Hexagonal HfW2AlC2 from first principles

HfW2AlC2 was derived from TiW2AlC2 (P63/mmc) by replacing Ti by Hf.

How was it computed?
Structure relaxed by r2SCAN in the program VASP. Relaxed separately: the machine-learned potential PET-OMat-S.

Computing times, on virtual CPUs of a shared Intel Xeon server
Method | k-points | One run
r2SCAN (VASP) | 12×12×2 | not given
r2SCAN (GPAW) | 12×12×2 | 3.6 min on 8 CPUs
TASK (VASP) | 12×12×2 | not given
LAK (VASP) | 12×12×2 | not given
PET-OMat-S | n/a | under 1 s on 1 CPU
One run is the wall time to compute the 12-atom cell from scratch, at fixed geometry with those k-points, plus any analysis of its bands, orbitals and charges, which differs between methods.

The formation energy's elemental references include diamond-cubic C. The density of states is a broadened average over interpolated bands, and can be 20% or more from the value at the Fermi level itself.

Where are the atoms?
Hexagonal, P63/mmc (No. 194), with a = 3.062 Å, c = 19.032 Å
C 4f (2/3, 1/3, 0.0738)
Al 2b (0, 0, 1/4)
Hf 2a (0, 0, 0)
W 4f (1/3, 2/3, 0.1371)

What is known of its stability?
At 0 K, PET-OMat-S finds no imaginary vibration in a supercell of 48 atoms.

What does the calculation predict?
Property | Method and value
Formation energy (eV/atom) | r2SCAN gives −0.437, PET-OMat-S gives −0.395
Volume per atom (Å³) | r2SCAN gives 12.88, PET-OMat-S gives 13.02
Bulk modulus (GPa) | PET-OMat-S gives 228
Density of states within 0.4 eV of E_F (states/eV per atom) | r2SCAN gives 0.43

It has no band gap in r2SCAN, and the states at the Fermi level are mainly W d.